CaNiC2 (Amm2)

The starting structure is a calculated one from the Open Quantum Materials Database.

The geometry is from r2SCAN (our DFT code, 500 eV cutoff) under symmetry constraints. Values from PBEsol (our DFT code), the machine-learned potential MACE-MPA-0 and the hybrid HSE06 (our DFT code) follow a separate relaxation.

Computing times, on virtual CPUs of a shared AMD EPYC server
Method | k-points | One run
r2SCAN (our DFT code) | 11×11×11 | 46 s on 1 CPU
r2SCAN (VASP) | 11×11×11 | not given
PBEsol (our DFT code) | 11×11×11 | 30 s on 1 CPU
r2SCAN+rVV10 (our DFT code) | 11×11×11 | 26 s on 1 CPU
HSE03 (our DFT code) | 9×9×9 | 57 s on 2 CPUs
HSE06 (our DFT code) | 9×9×9 | 60 s on 2 CPUs
MACE-MPA-0 | n/a | under 1 s on 1 CPU
One run is the wall time to compute the 4-atom cell from scratch, at fixed geometry with those k-points, plus any analysis of its bands, orbitals and charges, which differs between methods.

The properties listed below are for a state with no moment on Ni. The formation energy's elemental references include diamond-cubic C. The Fermi velocity is from interpolated bands, which at times puts it 10 to 20% too low. The density of states is a broadened average over interpolated bands, and can be 20% or more from the value at the Fermi level itself.

Property | r2SCAN | PBEsol | MACE-MPA-0 | HSE06
Formation energy (eV/atom) | −0.316 | −0.209 | −0.184 | −0.219
Volume per atom (Å³) | 12.45 | 12.18 | 13.02 | 12.46
Bulk modulus (GPa) | n/a | 122 | 109 | n/a
Density of states at E_F (states/eV per atom) | 0.11 | 0.18 | n/a | n/a
Shear modulus (GPa) | n/a | 80 | 58 | n/a
Debye temperature from elasticity (K) | n/a | 626 | 542 | n/a
Highest phonon at Γ (cm⁻¹) | n/a | 1510 | 1510 | 1588
Mean Fermi velocity (10⁵ m/s) | n/a | 2.1 | n/a | n/a

It has no band gap in r2SCAN.

At 0 K, PBEsol finds no imaginary vibration in a supercell of 256 atoms.

The crystal is orthorhombic (Amm2). Its primitive cell in POSCAR format:
CaNiC2
1.0
3.6736 0 0
0 2.2583 3.0004
0 -2.2583 3.0004
C Ca Ni
2 1 1
Direct
0.5 0.1633 0.4572
0.5 0.4572 0.1633
0 0.0002 0.0002
0.5 0.62 0.62